Relaxed structures: In3Ga2Al2As7

In In3Ga2Al2As7, every As atom was replaced by N, P or Sb. Each began in the structure of In3Ga2Al2As7, and the atoms and the lattice relaxed within its symmetry.

In3Ga2Al2As7 (I-4m2), relaxed in HSE06 (our DFT code):
{"group": "I-4m2", "cell": {"a": 4.14, "c": 41.178}, "sites": [["Al", "4f", 0, 0.5, 0.1781], ["As", "2a", 0, 0, 0], ["As", "4e", 0, 0, 0.1447], ["As", "4e", 0, 0, 0.289], ["As", "4e", 0, 0, 0.4225], ["Ga", "4f", 0, 0.5, 0.6109], ["In", "2d", 0, 0.5, 0.75], ["In", "4f", 0, 0.5, 0.0386]]}

In3Ga2Al2As7 (I-4m2), relaxed in vdW-DF3-opt1 (Quantum ESPRESSO):
{"group": "I-4m2", "cell": {"a": 4.146, "c": 41.109}, "sites": [["Al", "4f", 0, 0.5, 0.1781], ["As", "2a", 0, 0, 0], ["As", "4e", 0, 0, 0.1447], ["As", "4e", 0, 0, 0.289], ["As", "4e", 0, 0, 0.4223], ["Ga", "4f", 0, 0.5, 0.611], ["In", "2d", 0, 0.5, 0.75], ["In", "4f", 0, 0.5, 0.0387]]}

In3Ga2Al2As7 (I-4m2), relaxed in HISS (our DFT code):
{"group": "I-4m2", "cell": {"a": 4.112, "c": 40.933}, "sites": [["Al", "4f", 0, 0.5, 0.178], ["As", "2a", 0, 0, 0], ["As", "4e", 0, 0, 0.1444], ["As", "4e", 0, 0, 0.2889], ["As", "4e", 0, 0, 0.4226], ["Ga", "4f", 0, 0.5, 0.6107], ["In", "2d", 0, 0.5, 0.75], ["In", "4f", 0, 0.5, 0.0386]]}

In3Ga2Al2N7 (I-4m2), relaxed in PBEsol (our DFT code):
{"group": "I-4m2", "cell": {"a": 3.295, "c": 32.81}, "sites": [["Al", "4f", 0, 0.5, 0.1785], ["Ga", "4f", 0, 0.5, 0.615], ["In", "2d", 0, 0.5, 0.75], ["In", "4f", 0, 0.5, 0.041], ["N", "2a", 0, 0, 0], ["N", "4e", 0, 0, 0.1482], ["N", "4e", 0, 0, 0.2915], ["N", "4e", 0, 0, 0.4177]]}

In3Ga2Al2N7 (I-4m2), relaxed in r2SCAN (our DFT code):
{"group": "I-4m2", "cell": {"a": 3.293, "c": 32.901}, "sites": [["Al", "4f", 0, 0.5, 0.1785], ["Ga", "4f", 0, 0.5, 0.6151], ["In", "2d", 0, 0.5, 0.75], ["In", "4f", 0, 0.5, 0.0411], ["N", "2a", 0, 0, 0], ["N", "4e", 0, 0, 0.1483], ["N", "4e", 0, 0, 0.2917], ["N", "4e", 0, 0, 0.4175]]}

In3Ga2Al2N7 (I-4m2), relaxed in vdW-DF3-opt1 (Quantum ESPRESSO):
{"group": "I-4m2", "cell": {"a": 3.298, "c": 32.925}, "sites": [["Al", "4f", 0, 0.5, 0.6785], ["Ga", "4f", 0, 0.5, 0.1149], ["In", "2c", 0, 0.5, 0.25], ["In", "4f", 0, 0.5, 0.5409], ["N", "2b", 0, 0, 0.5], ["N", "4e", 0, 0, 0.0822], ["N", "4e", 0, 0, 0.2085], ["N", "4e", 0, 0, 0.3517]]}

In3Ga2Al2N7 (I-4m2), relaxed in LDA (CP2K):
{"group": "I-4m2", "cell": {"a": 3.274, "c": 32.651}, "sites": [["Al", "4f", 0, 0.5, 0.1787], ["Ga", "4f", 0, 0.5, 0.6153], ["In", "2d", 0, 0.5, 0.75], ["In", "4f", 0, 0.5, 0.0411], ["N", "2a", 0, 0, 0], ["N", "4e", 0, 0, 0.1486], ["N", "4e", 0, 0, 0.2916], ["N", "4e", 0, 0, 0.4175]]}

In3Ga2Al2P7 (I-4m2), relaxed in HSE06 (our DFT code):
{"group": "I-4m2", "cell": {"a": 3.99, "c": 39.718}, "sites": [["Al", "4f", 0, 0.5, 0.178], ["Ga", "4f", 0, 0.5, 0.6111], ["In", "2d", 0, 0.5, 0.75], ["In", "4f", 0, 0.5, 0.0388], ["P", "2a", 0, 0, 0], ["P", "4e", 0, 0, 0.1447], ["P", "4e", 0, 0, 0.2892], ["P", "4e", 0, 0, 0.4221]]}

In3Ga2Al2P7 (I-4m2), relaxed in vdW-DF3-opt1 (Quantum ESPRESSO):
{"group": "I-4m2", "cell": {"a": 3.989, "c": 39.638}, "sites": [["Al", "4f", 0, 0.5, 0.1779], ["Ga", "4f", 0, 0.5, 0.6111], ["In", "2d", 0, 0.5, 0.75], ["In", "4f", 0, 0.5, 0.0389], ["P", "2a", 0, 0, 0], ["P", "4e", 0, 0, 0.1447], ["P", "4e", 0, 0, 0.2893], ["P", "4e", 0, 0, 0.4219]]}

In3Ga2Al2P7 (I-4m2), relaxed in LDA (CP2K):
{"group": "I-4m2", "cell": {"a": 3.953, "c": 39.258}, "sites": [["Al", "4f", 0, 0.5, 0.1779], ["Ga", "4f", 0, 0.5, 0.6111], ["In", "2d", 0, 0.5, 0.75], ["In", "4f", 0, 0.5, 0.0388], ["P", "2a", 0, 0, 0], ["P", "4e", 0, 0, 0.1446], ["P", "4e", 0, 0, 0.2893], ["P", "4e", 0, 0, 0.422]]}

In3Ga2Al2Sb7 (I-4m2), relaxed in HSE06 (our DFT code):
{"group": "I-4m2", "cell": {"a": 4.465, "c": 44.368}, "sites": [["Al", "4f", 0, 0.5, 0.678], ["Ga", "4f", 0, 0.5, 0.1101], ["In", "2c", 0, 0.5, 0.25], ["In", "4f", 0, 0.5, 0.5382], ["Sb", "2b", 0, 0, 0.5], ["Sb", "4e", 0, 0, 0.0765], ["Sb", "4e", 0, 0, 0.2116], ["Sb", "4e", 0, 0, 0.356]]}

In3Ga2Al2Sb7 (I-4m2), relaxed in vdW-DF3-opt1 (Quantum ESPRESSO):
{"group": "I-4m2", "cell": {"a": 4.473, "c": 43.993}, "sites": [["Al", "4f", 0, 0.5, 0.6779], ["Ga", "4f", 0, 0.5, 0.1102], ["In", "2c", 0, 0.5, 0.25], ["In", "4f", 0, 0.5, 0.5383], ["Sb", "2b", 0, 0, 0.5], ["Sb", "4e", 0, 0, 0.0767], ["Sb", "4e", 0, 0, 0.2115], ["Sb", "4e", 0, 0, 0.356]]}

In3Ga2Al2Sb7 (I-4m2), relaxed in HISS (our DFT code):
{"group": "I-4m2", "cell": {"a": 4.437, "c": 44.123}, "sites": [["Al", "4f", 0, 0.5, 0.1779], ["Ga", "4f", 0, 0.5, 0.6099], ["In", "2d", 0, 0.5, 0.75], ["In", "4f", 0, 0.5, 0.0381], ["Sb", "2a", 0, 0, 0], ["Sb", "4e", 0, 0, 0.1438], ["Sb", "4e", 0, 0, 0.2883], ["Sb", "4e", 0, 0, 0.4236]]}

In3Ga2Al2P7 (I-4m2), held on the lattice of In3Ga2Al2As7, relaxed in HSE06 (our DFT code):
{"group": "I-4m2", "cell": {"a": 4.14, "c": 41.178}, "sites": [["Al", "4f", 0, 0.5, 0.6781], ["Ga", "4f", 0, 0.5, 0.1109], ["In", "2c", 0, 0.5, 0.25], ["In", "4f", 0, 0.5, 0.5386], ["P", "2b", 0, 0, 0.5], ["P", "4e", 0, 0, 0.0775], ["P", "4e", 0, 0, 0.211], ["P", "4e", 0, 0, 0.3552]]}

In3Ga2Al2P7 (I-4m2), held on the lattice of In3Ga2Al2As7, relaxed in vdW-DF3-opt1 (Quantum ESPRESSO):
{"group": "I-4m2", "cell": {"a": 4.147, "c": 41.108}, "sites": [["Al", "4f", 0, 0.5, 0.1781], ["Ga", "4f", 0, 0.5, 0.6111], ["In", "2d", 0, 0.5, 0.75], ["In", "4f", 0, 0.5, 0.0387], ["P", "2a", 0, 0, 0], ["P", "4e", 0, 0, 0.1449], ["P", "4e", 0, 0, 0.2891], ["P", "4e", 0, 0, 0.4223]]}

In3Ga2Al2P7 (I-4m2), held on the lattice of In3Ga2Al2As7, relaxed in LDA (CP2K):
{"group": "I-4m2", "cell": {"a": 4.104, "c": 40.663}, "sites": [["Al", "4f", 0, 0.5, 0.178], ["Ga", "4f", 0, 0.5, 0.6108], ["In", "2d", 0, 0.5, 0.75], ["In", "4f", 0, 0.5, 0.0387], ["P", "2a", 0, 0, 0], ["P", "4e", 0, 0, 0.1446], ["P", "4e", 0, 0, 0.2891], ["P", "4e", 0, 0, 0.4224]]}
